Relaxed structures: Sn2S2SeTe

Sheets with different numbers of (001) layers were taken from layered Sn2S2SeTe, stacked as in the bulk. Indices refer to the conventional cell of the ordered crystal (P1). On the hexagonal axes of the simpler crystal in which Se and Te aren't told apart, (001) is of the type {0001}. Each sheet stands free in vacuum, and its atoms and in-plane lattice relaxed.

Sn2S2SeTe (Cm), relaxed in rVV10 (our DFT code):
{"group": "Cm", "cell": {"a": 25.359, "b": 3.889, "c": 6.794, "beta": 105.31}, "sites": [["S", "2a", 0.063, 0.5, 0.8931], ["S", "2a", 0.065, 0, 0.405], ["S", "2a", 0.3133, 0.5, 0.1457], ["S", "2a", 0.3143, 0, 0.6449], ["Se", "2a", 0.1881, 0.5, 0.6841], ["Se", "2a", 0.4374, 0, 0.4325], ["Sn", "2a", 0.0016, 0, 0.6674], ["Sn", "2a", 0.0061, 0.5, 0.1792], ["Sn", "2a", 0.253, 0, 0.9168], ["Sn", "2a", 0.2544, 0.5, 0.423], ["Te", "2a", 0.1764, 0, 0.1752], ["Te", "2a", 0.4273, 0.5, 0.9331]]}

Sn2S2SeTe (Cm), relaxed in LDA (CP2K):
{"group": "Cm", "cell": {"a": 24.58, "b": 3.78, "c": 6.582, "beta": 105.42}, "sites": [["S", "2a", 0.0634, 0.5, 0.8941], ["S", "2a", 0.0655, 0, 0.4055], ["S", "2a", 0.3137, 0.5, 0.1471], ["S", "2a", 0.3148, 0, 0.6456], ["Se", "2a", 0.1879, 0.5, 0.6844], ["Se", "2a", 0.4372, 0, 0.432], ["Sn", "2a", 0.0015, 0, 0.6668], ["Sn", "2a", 0.0057, 0.5, 0.1782], ["Sn", "2a", 0.253, 0, 0.9164], ["Sn", "2a", 0.2538, 0.5, 0.4223], ["Te", "2a", 0.1763, 0, 0.1747], ["Te", "2a", 0.4273, 0.5, 0.9329]]}

A sheet of Sn2S2SeTe (Cm), 1 layer, relaxed in rVV10 (our DFT code):
6
Lattice="6.8098 0.0072 0 -0.004 3.7871 0 0 0 16.3625" pbc="T T F"
Te 6.796 0.007 6.425
Se 3.371 1.897 6.749
Sn 4.546 0.005 8.341
Sn 1.198 1.895 8.446
S 5.655 1.9 9.816
S 2.324 0.003 9.881

A sheet of Sn2S2SeTe (Cm), 1 layer, relaxed in LDA (CP2K):
6
Lattice="6.5901 0.0069 0 -0.0039 3.679 0 0 0 16.3625" pbc="T T F"
Te 6.582 0.007 6.484
Se 3.258 1.843 6.79
Sn 4.395 0.005 8.333
Sn 1.156 1.841 8.434
S 2.249 0.002 9.841
S 5.48 1.845 9.776

A sheet of Sn2S2SeTe (Cm), 2 layers, relaxed in rVV10 (our DFT code):
12
Lattice="6.819 0.0071 0 -0.0039 3.8025 0 0 0 22.4519" pbc="T T F"
Te 6.804 0.01 6.367
Se 3.35 1.908 6.666
Sn 4.534 0.008 8.249
Sn 1.184 1.906 8.377
S 5.636 1.91 9.747
S 2.324 0.006 9.816
Te 0.019 0.002 12.619
Se 3.384 1.907 12.915
Sn 4.571 0.007 14.502
Sn 1.218 1.905 14.629
S 5.69 1.91 15.987
S 2.344 0.005 16.058

A sheet of Sn2S2SeTe (Cm), 2 layers, relaxed in LDA (CP2K):
12
Lattice="6.5782 0.0069 0 -0.0039 3.7257 0 0 0 22.4519" pbc="T T F"
Te 0.012 0.004 6.574
Se 3.248 1.87 6.84
Sn 4.378 0.008 8.374
Sn 1.138 1.868 8.473
S 5.457 1.872 9.838
S 2.241 0.006 9.89
Te 0.018 0.002 12.561
Se 3.26 1.868 12.833
Sn 4.393 0.007 14.374
Sn 1.154 1.866 14.472
S 5.489 1.871 15.822
S 2.243 0.004 15.881
